Computed properties of AuRhCuZn (F-43m)

AuRhCuZn was modelled from AuAgCuZn (F-43m) by replacing Ag by Rh.

Method
r2SCAN: meta-GGA DFT (our DFT code), gave the structure
PBEsol: plane-wave DFT (our DFT code), relaxed for itself

Computing times, on virtual CPUs of a shared AMD EPYC server
Method | k-points | One run
r2SCAN (our DFT code) | 11×11×11 | 35 s on 1 CPU
PBEsol (our DFT code) | 11×11×11 | 18 s on 1 CPU
SCAN+rVV10 (VASP) | 11×11×11 | not given
MS2 (GPAW) | 11×11×11 | not given
HSE06 (our DFT code) | 9×9×9 | 42 s on 4 CPUs
HSEsol (our DFT code) | 9×9×9 | 40 s on 4 CPUs
RPA@r2SCAN (VASP) | n/a | not given
One run is the wall time to compute the 4-atom cell from scratch, at fixed geometry with those k-points, plus any analysis of its bands, orbitals and charges, which differs between methods. The RPA's time for a cell covers about twenty starts of its program, on the primitive cell and several k-meshes, which count as one run.

The plasma energy is the unscreened one, from the bands' slopes on the Fermi surface, which was sampled on a fine grid of its own, and not on the k-mesh. It is not the plasmon's energy, which is shifted by transitions between bands. Among metals that have been measured, Drude fits to optical data mostly come within 10% of such values for simple and noble metals. They are up to about 40% lower for transition metals and their compounds, and lower still for strongly correlated ones. Spin-orbit coupling can matter with Au: in tests on metals with 5d elements, it lowered the plasma energy by 5% typically and 17% at most. The resistivity is only the part that phonons cause in a perfect, ordered crystal, by the Boltzmann equation with harmonic phonons and no thermal expansion. ABINIT's is scaled to our DFT code's PBEsol plasma energy. In tests, half of 74 compounds measured 1.1 to 2 times r2SCAN's value, or 1.2 to 2.1 times PBEsol's, in part from their defects. A quarter measured more, carbides often several times as much, and a few about a third less than was computed. Spin-orbit coupling is left out, and can matter with Au: in tests with Ta, W, Re, Ir and Pt, leaving it out put the resistivity 4 to 36% low.

Structure
Cubic, F-43m (No. 216), with a = 6.047 Å
Cu 4a (0, 0, 0)
Zn 4b (0, 0, 1/2)
Rh 4c (1/4, 1/4, 1/4)
Au 4d (1/4, 1/4, 3/4)

Properties
Formation energy (eV/atom): r2SCAN gives −0.207, PBEsol gives −0.181
Volume per atom (Å³): r2SCAN gives 13.82, PBEsol gives 13.61
Resistivity from phonons at 300 K (mean over directions), in μΩ cm: r2SCAN gives 3.62, PBEsol gives 3.54
Drude plasma energy (mean over directions), in eV: r2SCAN gives 5.44, PBEsol gives 5.35

It has no band gap in r2SCAN. It has none in HSE06 or HSEsol either.

Stability
At 0 K, r2SCAN finds no imaginary vibration in a supercell of 256 atoms. The RPA's numerical error is about 5 meV per atom in a crystal with a clear gap and 15 in one without, or at times three times that, so it doesn't resolve smaller differences. In RPA@r2SCAN (VASP), at the r2SCAN geometry, this crystal's formation energy from the elements is −0.219 eV/atom.